Relaxed structures: TaMoN

In TaMoN, one N atom in 8 was replaced by C or O. All runs used one cell of 24 atoms, in which the atoms and the lattice relaxed.

C substituting for N in TaMoN (P4/nmm), 1 in 8, relaxed in r2SCAN (VASP):
{"group": "I4mm", "cell": {"a": 6.178, "c": 15.638}, "sites": [["C", "2a", 0, 0, 0.4366], ["Mo", "2a", 0, 0, 0.2961], ["Mo", "2a", 0, 0, 0.7986], ["Mo", "4b", 0, 0.5, 0.2979], ["Mo", "8c", 0.2493, 0.2493, 0.7022], ["N", "2a", 0, 0, 0.9389], ["N", "4b", 0, 0.5, 0.4384], ["N", "8c", 0.2488, 0.2488, 0.0624], ["Ta", "2a", 0, 0, 0.0829], ["Ta", "2a", 0, 0, 0.5804], ["Ta", "4b", 0, 0.5, 0.0838], ["Ta", "8c", 0.2471, 0.2471, 0.4171]]}

C substituting for N in TaMoN (P4/nmm), 1 in 8, relaxed in PBEsol (VASP):
{"group": "I4mm", "cell": {"a": 6.149, "c": 15.502}, "sites": [["C", "2a", 0, 0, 0.4359], ["Mo", "2a", 0, 0, 0.2961], ["Mo", "2a", 0, 0, 0.7988], ["Mo", "4b", 0, 0.5, 0.298], ["Mo", "8c", 0.2492, 0.2492, 0.7021], ["N", "2a", 0, 0, 0.9383], ["N", "4b", 0, 0.5, 0.4378], ["N", "8c", 0.249, 0.249, 0.0629], ["Ta", "2a", 0, 0, 0.082], ["Ta", "2a", 0, 0, 0.5793], ["Ta", "4b", 0, 0.5, 0.0827], ["Ta", "8c", 0.2477, 0.2477, 0.4181]]}

O substituting for N in TaMoN (P4/nmm), 1 in 8, relaxed in r2SCAN (VASP):
{"group": "I4mm", "cell": {"a": 6.172, "c": 15.659}, "sites": [["Mo", "2a", 0, 0, 0.2998], ["Mo", "2a", 0, 0, 0.7975], ["Mo", "4b", 0, 0.5, 0.2987], ["Mo", "8c", 0.2489, 0.2489, 0.201], ["N", "2a", 0, 0, 0.9385], ["N", "4b", 0, 0.5, 0.4378], ["N", "8c", 0.2489, 0.2489, 0.5611], ["O", "2a", 0, 0, 0.441], ["Ta", "2a", 0, 0, 0.0843], ["Ta", "2a", 0, 0, 0.5872], ["Ta", "4b", 0, 0.5, 0.0824], ["Ta", "8c", 0.242, 0.242, 0.9163]]}

O substituting for N in TaMoN (P4/nmm), 1 in 8, relaxed in PBEsol (VASP):
{"group": "I4mm", "cell": {"a": 6.143, "c": 15.509}, "sites": [["Mo", "2a", 0, 0, 0.2996], ["Mo", "2a", 0, 0, 0.7974], ["Mo", "4b", 0, 0.5, 0.2986], ["Mo", "8c", 0.2488, 0.2488, 0.2011], ["N", "2a", 0, 0, 0.9375], ["N", "4b", 0, 0.5, 0.4372], ["N", "8c", 0.2486, 0.2486, 0.5619], ["O", "2a", 0, 0, 0.4404], ["Ta", "2a", 0, 0, 0.0827], ["Ta", "2a", 0, 0, 0.5866], ["Ta", "4b", 0, 0.5, 0.0813], ["Ta", "8c", 0.243, 0.243, 0.9174]]}
